Relaxed structures: K2CaSnO4

In K2CaSnO4, a fraction x of the K atoms was replaced by Rb. Every composition used one cell of 8 atoms with 2 of these sites, and the atoms and the lattice relaxed.

K2CaSnO4 (P2/m), relaxed in optB88-vdW (VASP):
{"group": "P2/m", "cell": {"a": 5.863, "b": 3.368, "c": 6.431, "beta": 107.65}, "sites": [["Ca", "1f", 0, 0.5, 0.5], ["K", "1a", 0, 0, 0], ["K", "1e", 0.5, 0.5, 0], ["O", "2m", 0.2623, 0, 0.6844], ["O", "2n", 0.2897, 0.5, 0.3102], ["Sn", "1g", 0.5, 0, 0.5]]}

K2CaSnO4 (P2/m), relaxed in mBEEF (VASP):
{"group": "P2/m", "cell": {"a": 5.898, "b": 3.36, "c": 6.491, "beta": 107.88}, "sites": [["Ca", "1f", 0, 0.5, 0.5], ["K", "1a", 0, 0, 0], ["K", "1e", 0.5, 0.5, 0], ["O", "2m", 0.2663, 0, 0.6809], ["O", "2n", 0.2943, 0.5, 0.3144], ["Sn", "1g", 0.5, 0, 0.5]]}

RbKCaSnO4 (P2/m), relaxed in PBEsol (our DFT code):
{"group": "P2/m", "cell": {"a": 5.856, "b": 3.346, "c": 6.473, "beta": 106.71}, "sites": [["Ca", "1f", 0, 0.5, 0.5], ["K", "1e", 0.5, 0.5, 0], ["O", "2m", 0.2612, 0, 0.6817], ["O", "2n", 0.297, 0.5, 0.317], ["Rb", "1a", 0, 0, 0], ["Sn", "1g", 0.5, 0, 0.5]]}

RbKCaSnO4 (P2/m), relaxed in optB88-vdW (VASP):
{"group": "P2/m", "cell": {"a": 5.902, "b": 3.38, "c": 6.523, "beta": 106.62}, "sites": [["Ca", "1f", 0, 0.5, 0.5], ["K", "1e", 0.5, 0.5, 0], ["O", "2m", 0.2606, 0, 0.6827], ["O", "2n", 0.2963, 0.5, 0.3168], ["Rb", "1a", 0, 0, 0], ["Sn", "1g", 0.5, 0, 0.5]]}

RbKCaSnO4 (P2/m), relaxed in r2SCAN+D3(BJ) (our DFT code):
{"group": "P2/m", "cell": {"a": 5.847, "b": 3.33, "c": 6.483, "beta": 106.53}, "sites": [["Ca", "1f", 0, 0.5, 0.5], ["K", "1e", 0.5, 0.5, 0], ["O", "2m", 0.2626, 0, 0.6815], ["O", "2n", 0.2991, 0.5, 0.3189], ["Rb", "1a", 0, 0, 0], ["Sn", "1g", 0.5, 0, 0.5]]}

RbKCaSnO4 (P2/m), relaxed in mBEEF (VASP):
{"group": "P2/m", "cell": {"a": 5.933, "b": 3.371, "c": 6.576, "beta": 106.71}, "sites": [["Ca", "1f", 0, 0.5, 0.5], ["K", "1e", 0.5, 0.5, 0], ["O", "2m", 0.2643, 0, 0.6795], ["O", "2n", 0.3008, 0.5, 0.3205], ["Rb", "1a", 0, 0, 0], ["Sn", "1g", 0.5, 0, 0.5]]}

Rb2CaSnO4 (P2/m), relaxed in PBEsol (our DFT code):
{"group": "P2/m", "cell": {"a": 5.881, "b": 3.369, "c": 6.672, "beta": 107.3}, "sites": [["Ca", "1f", 0, 0.5, 0.5], ["O", "2m", 0.2605, 0, 0.6724], ["O", "2n", 0.2944, 0.5, 0.3208], ["Rb", "1a", 0, 0, 0], ["Rb", "1e", 0.5, 0.5, 0], ["Sn", "1g", 0.5, 0, 0.5]]}

Rb2CaSnO4 (P2/m), relaxed in optB88-vdW (VASP):
{"group": "P2/m", "cell": {"a": 5.926, "b": 3.406, "c": 6.726, "beta": 107.13}, "sites": [["Ca", "1f", 0, 0.5, 0.5], ["O", "2m", 0.2595, 0, 0.6733], ["O", "2n", 0.2936, 0.5, 0.3206], ["Rb", "1a", 0, 0, 0], ["Rb", "1e", 0.5, 0.5, 0], ["Sn", "1g", 0.5, 0, 0.5]]}

Rb2CaSnO4 (P2/m), relaxed in r2SCAN+D3(BJ) (our DFT code):
{"group": "P2/m", "cell": {"a": 5.872, "b": 3.355, "c": 6.691, "beta": 107.08}, "sites": [["Ca", "1f", 0, 0.5, 0.5], ["O", "2m", 0.2617, 0, 0.6719], ["O", "2n", 0.2966, 0.5, 0.3228], ["Rb", "1a", 0, 0, 0], ["Rb", "1e", 0.5, 0.5, 0], ["Sn", "1g", 0.5, 0, 0.5]]}

Rb2CaSnO4 (P2/m), relaxed in mBEEF (VASP):
{"group": "P2/m", "cell": {"a": 5.962, "b": 3.395, "c": 6.784, "beta": 107.36}, "sites": [["Ca", "1f", 0, 0.5, 0.5], ["O", "2m", 0.2639, 0, 0.6703], ["O", "2n", 0.2982, 0.5, 0.324], ["Rb", "1a", 0, 0, 0], ["Rb", "1e", 0.5, 0.5, 0], ["Sn", "1g", 0.5, 0, 0.5]]}
